Crystal record: TiTaMoRu3 (P3m1)

This crystal was modelled from TiTaNbRu3 (P3m1; itself made from NbRu by substitution) by replacing Nb by Mo.

Method
We optimised the atoms and lattice with plane-wave r2SCAN, keeping the symmetry. For comparison we relaxed it with the hybrid HSE06.

Computing times, on virtual CPUs of a shared AMD EPYC server
Method | k-points | One run
r2SCAN | 10×10×7 | 63 s on 1 CPU
r2SCAN+SOC | 10×10×7 | 96 s on 2 CPUs
HSE06 | 8×8×6 | 72 s on 4 CPUs
One run is the wall time to compute the 6-atom cell from scratch, at fixed geometry with those k-points, plus any analysis of its bands, orbitals and charges, which differs between methods.

A machine-learned potential finds that this structure, once disturbed, distorts and gains at least 29 meV per atom. The plasma energy is the unscreened one, from the bands' slopes on the Fermi surface, which was sampled on a fine grid of its own, and not on the k-mesh. It is not the plasmon's energy, which is shifted by transitions between bands. Among metals that have been measured, Drude fits to optical data mostly come within 10% of such values for simple and noble metals. They are up to about 40% lower for transition metals and their compounds, and lower still for strongly correlated ones. The mean over directions is a root mean square. Spin-orbit coupling can matter with Ta: in tests on metals with 5d elements, it lowered the plasma energy by 5% typically and 17% at most. The product ρλ of resistivity and mean free path follows from the Fermi surface alone, which was sampled on a fine grid of its own, and not on the k-mesh. It assumes one mean free path λ for all electrons, and gives neither ρ nor λ by itself. The smaller it is, the less resistivity a thin film's or wire's surfaces add. As a guide to real films it is rough: among metals that have been measured, fits to resistivity against thickness match it for some, and are larger for most, at times tenfold. The mean over directions is a harmonic one. Spin-orbit coupling can matter with Ta: in tests on W and Pt, it raised ρλ by 10 to 25%. HSE06 tends to make a metal's bands too wide and its moments too large, so a GGA is often nearer to measurement.

Structure
Trigonal, P3m1 (No. 156), with a = 4.362 Å, c = 5.460 Å
Ti 1b (1/3, 2/3, 0.682)
Mo 1a (0, 0, 0.989)
Ru 1c (2/3, 1/3, 0.812), 1a (0, 0, 0.503), 1b (1/3, 2/3, 0.197)
Ta 1c (2/3, 1/3, 0.317)

Properties
Property | Method and value
Formation energy (eV/atom) | r2SCAN gives −0.278, HSE06 gives −0.347
Volume per atom (Å³) | r2SCAN gives 15.00, HSE06 gives 14.82
Drude plasma energy (mean over directions), in eV | r2SCAN gives 3.75
Resistivity times mean free path, ρλ (mean over directions), in 10⁻¹⁶ Ω m² | r2SCAN gives 9.8

It has no band gap in r2SCAN, and the states at the Fermi level are mainly Ru d and Mo d. It has none in HSE06 either.

Stability
At 0 K, PBEsol in a DFT program finds it unstable against strain.